Relaxed structures: InGa3AlPAs4

In InGa3AlPAs4, every P atom was replaced by N or Sb. Each began in the structure of InGa3AlPAs4, and the atoms and the lattice relaxed within its symmetry.

InGa3AlNAs4 (Cm), relaxed in PBEsol (VASP):
{"group": "Cm", "cell": {"a": 20.474, "b": 3.848, "c": 5.411, "beta": 104.92}, "sites": [["Al", "2a", 0.0021, 0, 0.0866], ["As", "2a", 0.0905, 0, 0.8417], ["As", "2a", 0.1849, 0.5, 0.4205], ["As", "2a", 0.3092, 0, 0.0888], ["As", "2a", 0.4159, 0.5, 0.6692], ["Ga", "2a", 0.0793, 0.5, 0.5569], ["Ga", "2a", 0.198, 0, 0.1695], ["Ga", "2a", 0.4215, 0, 0.4013], ["In", "2a", 0.2982, 0.5, 0.7673], ["N", "2a", 0.0004, 0.5, 0.2483]]}

InGa3AlSbAs4 (Cm), relaxed in PBEsol (VASP):
{"group": "Cm", "cell": {"a": 21.456, "b": 4.131, "c": 5.856, "beta": 105.75}, "sites": [["Al", "2a", 0.0028, 0, 0.034], ["As", "2a", 0.1036, 0, 0.3615], ["As", "2a", 0.1969, 0.5, 0.9532], ["As", "2a", 0.2967, 0, 0.5159], ["As", "2a", 0.4026, 0.5, 0.162], ["Ga", "2a", 0.1042, 0.5, 0.5994], ["Ga", "2a", 0.1966, 0, 0.1887], ["Ga", "2a", 0.3962, 0, 0.3887], ["In", "2a", 0.3004, 0.5, 0.7919], ["Sb", "2a", 0.4998, 0, 0.7546]]}
